Relaxed structures: InAlO3

In InAlO3, one O atom in 24 (next to 2 Al and 2 In) was replaced by N or S. All runs used one cell of 40 atoms, in which the atoms and the lattice relaxed.

N substituting for O (next to 2 Al and 2 In) in InAlO3 (R32), 1 in 24, spin-polarized, relaxed in r2SCAN (VASP):
{"group": "C2", "cell": {"a": 10.923, "b": 10.421, "c": 7.475, "beta": 93.59}, "sites": [["Al", "4c", 0.1018, 0.4999, 0.3961], ["Al", "4c", 0.1065, 0.0034, 0.4036], ["Al", "4c", 0.1469, 0.749, 0.1032], ["Al", "4c", 0.1474, 0.2497, 0.1021], ["In", "4c", 0.1074, 0.9997, 0.891], ["In", "4c", 0.1081, 0.4996, 0.8941], ["In", "4c", 0.1424, 0.2527, 0.6082], ["In", "4c", 0.1432, 0.7475, 0.6058], ["N", "2b", 0, 0.863, 0.5], ["O", "2a", 0, 0.1683, 0], ["O", "2a", 0, 0.6688, 0], ["O", "2b", 0, 0.365, 0.5], ["O", "4c", 0.0665, 0.5663, 0.6365], ["O", "4c", 0.0671, 0.0713, 0.6358], ["O", "4c", 0.0832, 0.9137, 0.176], ["O", "4c", 0.0844, 0.4141, 0.1681], ["O", "4c", 0.1668, 0.1664, 0.3318], ["O", "4c", 0.1671, 0.663, 0.3282], ["O", "4c", 0.1815, 0.8173, 0.8659], ["O", "4c", 0.1836, 0.3178, 0.8662], ["O", "4c", 0.2469, 0.4217, 0.4988], ["O", "4c", 0.2487, 0.1143, 0.0018]]}

S substituting for O (next to 2 Al and 2 In) in InAlO3 (R32), 1 in 24, relaxed in r2SCAN (VASP):
{"group": "C2", "cell": {"a": 11.074, "b": 10.502, "c": 7.536, "beta": 93.79}, "sites": [["Al", "4c", 0.1006, 0.4989, 0.3943], ["Al", "4c", 0.114, 0.0068, 0.3922], ["Al", "4c", 0.1442, 0.2516, 0.0929], ["Al", "4c", 0.1485, 0.7517, 0.1032], ["In", "4c", 0.107, 0.9994, 0.8875], ["In", "4c", 0.1084, 0.5009, 0.8998], ["In", "4c", 0.1408, 0.2542, 0.6115], ["In", "4c", 0.1591, 0.7321, 0.6216], ["O", "2a", 0, 0.1708, 0], ["O", "2a", 0, 0.6719, 0], ["O", "2b", 0, 0.3632, 0.5], ["O", "4c", 0.0656, 0.5613, 0.6398], ["O", "4c", 0.07, 0.0719, 0.6326], ["O", "4c", 0.0834, 0.4145, 0.1663], ["O", "4c", 0.0891, 0.9214, 0.1625], ["O", "4c", 0.161, 0.1678, 0.3237], ["O", "4c", 0.1698, 0.6622, 0.3292], ["O", "4c", 0.1814, 0.3196, 0.8654], ["O", "4c", 0.186, 0.8186, 0.8696], ["O", "4c", 0.2429, 0.4235, 0.5025], ["O", "4c", 0.2487, 0.116, 0.9992], ["S", "2b", 0, 0.8496, 0.5]]}

S substituting for O (next to 2 Al and 2 In) in InAlO3 (R32), 1 in 24, relaxed in PBEsol (VASP):
{"group": "C2", "cell": {"a": 11.073, "b": 10.511, "c": 7.546, "beta": 93.7}, "sites": [["Al", "4c", 0.1011, 0.4989, 0.3941], ["Al", "4c", 0.1141, 0.0069, 0.3914], ["Al", "4c", 0.144, 0.2518, 0.0931], ["Al", "4c", 0.148, 0.7516, 0.104], ["In", "4c", 0.1072, 0.9994, 0.8875], ["In", "4c", 0.1084, 0.5011, 0.8995], ["In", "4c", 0.1407, 0.2539, 0.6117], ["In", "4c", 0.1589, 0.7324, 0.6218], ["O", "2a", 0, 0.1702, 0], ["O", "2a", 0, 0.6714, 0], ["O", "2b", 0, 0.3632, 0.5], ["O", "4c", 0.0657, 0.5612, 0.6395], ["O", "4c", 0.0693, 0.0715, 0.6325], ["O", "4c", 0.0831, 0.4148, 0.1658], ["O", "4c", 0.0885, 0.9214, 0.1621], ["O", "4c", 0.161, 0.1684, 0.3241], ["O", "4c", 0.1701, 0.6623, 0.3298], ["O", "4c", 0.1817, 0.3197, 0.8651], ["O", "4c", 0.1861, 0.8185, 0.8699], ["O", "4c", 0.2433, 0.4227, 0.5023], ["O", "4c", 0.2487, 0.116, 0.999], ["S", "2b", 0, 0.8498, 0.5]]}
